Relaxed structures: LaMn2Li3

In LaMn2Li3, one La atom in 6 was replaced by Y or Lu. All runs used one cell of 36 atoms, in which the atoms and the lattice relaxed.

LaMn2Li3 (P6/mmm), spin-polarized, relaxed in PBEsol (GPAW):
{"group": "P6/mmm", "cell": {"a": 5.179, "c": 4.867}, "sites": [["La", "1a", 0, 0, 0], ["Li", "3g", 0, 0.5, 0.5], ["Mn", "2c", "1/3", "2/3", 0]]}

Y substituting for La in LaMn2Li3 (P6/mmm), 1 in 6, spin-polarized, relaxed in PBEsol (GPAW):
{"group": "P6/mmm", "cell": {"a": 8.947, "c": 9.687}, "sites": [["La", "1b", 0, 0, 0.5], ["La", "2c", "1/3", "2/3", 0], ["La", "2d", "1/3", "2/3", 0.5], ["Li", "6i", 0, 0.5, 0.2508], ["Li", "12o", 0.1649, 0.3297, 0.248], ["Mn", "6j", 0, 0.3315, 0], ["Mn", "6k", 0, 0.3323, 0.5], ["Y", "1a", 0, 0, 0]]}

Lu substituting for La in LaMn2Li3 (P6/mmm), 1 in 6, spin-polarized, relaxed in PBEsol (GPAW):
{"group": "P6/mmm", "cell": {"a": 8.928, "c": 9.675}, "sites": [["La", "1b", 0, 0, 0.5], ["La", "2c", "1/3", "2/3", 0], ["La", "2d", "1/3", "2/3", 0.5], ["Li", "6i", 0, 0.5, 0.2498], ["Li", "12o", 0.1642, 0.3283, 0.2479], ["Lu", "1a", 0, 0, 0], ["Mn", "6j", 0, 0.3273, 0], ["Mn", "6k", 0, 0.3322, 0.5]]}
